Orthorhombic HfZrTaNb2N5 from first principles

HfZrTaNb2N5 was derived from Zr2TaNb2N5 (Imm2; itself made from NbN by substitution) by replacing 50% of the Zr by Hf in an ordered pattern.

Method
Structure relaxed by r2SCAN in the program VASP. Relaxed separately: PBE (VASP) and the machine-learned potential SevenNet-0.

Computing times, on virtual CPUs of a shared server
Method | k-points | One run
r2SCAN (VASP) | 10×10×10 | not given
r2SCAN (GPAW) | 10×10×10 | 83 min on 8 CPUs
PBE (VASP) | 10×10×10 | not given
SCAN (VASP) | 10×10×10 | not given
SevenNet-0 | n/a | under 1 s on 1 CPU
One run is the wall time to compute the 10-atom cell from scratch, at fixed geometry with those k-points, plus any analysis of its bands, orbitals and charges, which differs between methods.

A machine-learned potential finds that this structure, once disturbed, distorts and gains at least 13 meV per atom. The density of states is a broadened average over interpolated bands, and can be 20% or more from the value at the Fermi level itself.

Properties
Property | Method and value
Formation energy (eV/atom) | r2SCAN gives −1.477, PBE gives −1.290, SevenNet-0 gives −1.278
Volume per atom (Å³) | r2SCAN gives 11.15, PBE gives 11.23, SevenNet-0 gives 11.47
Density of states within 0.4 eV of E_F (states/eV per atom) | r2SCAN gives 0.36, PBE gives 0.39

It has no band gap in r2SCAN.

Stability
At 0 K, SevenNet-0 finds it unstable, with imaginary vibration at the zone centre (down to 168i cm⁻¹).

Structure
The crystal is orthorhombic (Imm2). Its primitive cell in fractional coordinates:
a, b, c = 3.142, 4.429, 8.461 Å; α, β, γ = 105.17°, 100.7°, 90°
N 0.9937 0.9937 0.9874
N 0.5973 0.5973 0.1946
N 0.2038 0.2038 0.4076
N 0.7988 0.7988 0.5975
N 0.406 0.406 0.812
Hf 0.0018 0.5018 0.0036
Zr 0.1981 0.6981 0.3962
Nb 0.6001 0.1001 0.2003
Nb 0.8076 0.3076 0.6151
Ta 0.3928 0.8928 0.7856